Computed properties of La2CrMnS6 (Fm-3m)

La2CrMnS6 was built from La2TiFeS6 (Fm-3m; itself made from La2CoTiO6 by substitution) by replacing Fe by Co, then replacing Co by Mn, then replacing Ti by Cr.

Structure relaxed by PBEsol in the program VASP. Relaxed separately: the machine-learned potential MACE-MPA-0.

Computing times, on virtual CPUs of a shared server
Method | k-points | One run
PBEsol (VASP) | 6×6×6 | 3.5 min on 2 CPUs
MACE-MPA-0 | n/a | under 1 s on 1 CPU
One run is the wall time to compute the 10-atom cell from scratch, at fixed geometry with those k-points, plus any analysis of its bands, orbitals and charges, which differs between methods.

A machine-learned potential finds that this structure, once disturbed, distorts and gains at least 193 meV per atom. The density of states is a broadened average over interpolated bands, and can be 20% or more from the value at the Fermi level itself. The formation energy's elemental references include antiferromagnetic fcc Mn and the S8 molecule. Bulk La2CrMnS6 was computed with parallel spins. At its relaxed geometry under PBEsol, one antiparallel start ends about 75 meV per magnetic atom higher, and no other order was tried.

The crystal is cubic, Fm-3m (No. 225), with a = 9.152 Å. Its sites are S 24e (0, 0, 0.251); Cr 4a (0, 0, 0); Mn 4b (0, 0, 1/2); La 8c (1/4, 1/4, 1/4).

Property | PBEsol | MACE-MPA-0
Formation energy (eV/atom) | −1.274 | −1.204
Spin moment per atom (μB) | 0.68 | n/a
Volume per atom (Å³) | 19.16 | 20.65
Density of states at E_F (states/eV per atom) | 0.33 | n/a

It has no band gap in PBEsol, and the states at the Fermi level are mainly Cr d, Mn d and S p.

At 0 K, MACE-MPA-0 finds it unstable, with imaginary vibration at the zone centre (down to 151i cm⁻¹).